Trigonal TaPt4Se8Te2 from first principles

This crystal was derived from VPt4Se8Te2 (P3m1; itself made from PtSe2 by substitution) by replacing V by Ta.

How was it computed?
Our DFT code relaxed the cell in rVV10, with our DFT code's soft PAW datasets, plane waves to 420 eV, Gaussian smearing of 0.1 eV. That geometry also served for the hybrid HSE06+D3(BJ) (VASP). A copy was also relaxed with r2SCAN+D3(BJ) (our DFT code).

Computing times, on virtual CPUs of a shared AMD EPYC server
Method | k-points | One run
rVV10 (our DFT code) | 10×10×1 | 61 s on 1 CPU
r2SCAN+D3(BJ) (our DFT code) | 10×10×1 | 2.3 min on 1 CPU
HSE06+D3(BJ) (VASP) | 10×10×1 | not given
One run is the wall time to compute the 15-atom cell from scratch, at fixed geometry with those k-points, plus any analysis of its bands, orbitals and charges, which differs between methods. HSE06+D3(BJ) (VASP) takes its exact exchange from every second k-point along each axis.

HSE06+D3(BJ) tends to make a metal's bands too wide and its moments too large, so a GGA is often nearer to measurement. The density of states is a broadened average over interpolated bands, and can be 20% or more from the value at the Fermi level itself. The geometry comes from the rVV10 functional, which tends to make lattice constants too large, by up to about 3%.

What does the calculation predict?
Method | Formation energy (eV/atom) | Volume per atom (Å³) | Bulk modulus (GPa) | Density of states within 0.4 eV of E_F (states/eV per atom)
rVV10 | −0.352 | 23.34 | 47 | 0.38
HSE06+D3(BJ) | n/a | n/a | n/a | 0.25
r2SCAN+D3(BJ) | −0.458 | 22.51 | 41 | 0.30

It has no band gap in rVV10, and the states at the Fermi level are mainly Se p and Ta d. It has none in HSE06+D3(BJ) either. The hybrid HSE06+D3(BJ) in our DFT code has no result, as its electronic state failed the program's own checks.

What is known of its stability?
At 0 K, rVV10 finds no imaginary vibration at the zone centre.

Where are the atoms?
The crystal is trigonal (P3m1). Its primitive cell in extended XYZ format, in Å:
15
Lattice="3.8224 0 0 -1.9112 3.3103 0 0 0 27.6734" pbc="T T T"
Ta 0 0 0.215
Se 1.911 1.103 4.514
Se 0 2.207 1.723
Se 1.911 1.103 9.689
Se 0 2.207 7.148
Se 0 2.207 12.334
Se 1.911 1.103 20.476
Se 0 2.207 18.011
Se 0 2.207 23.114
Te 1.911 1.103 15.136
Te 1.911 1.103 26.066
Pt 0 0 5.836
Pt 0 0 11.013
Pt 0 0 16.647
Pt 0 0 21.792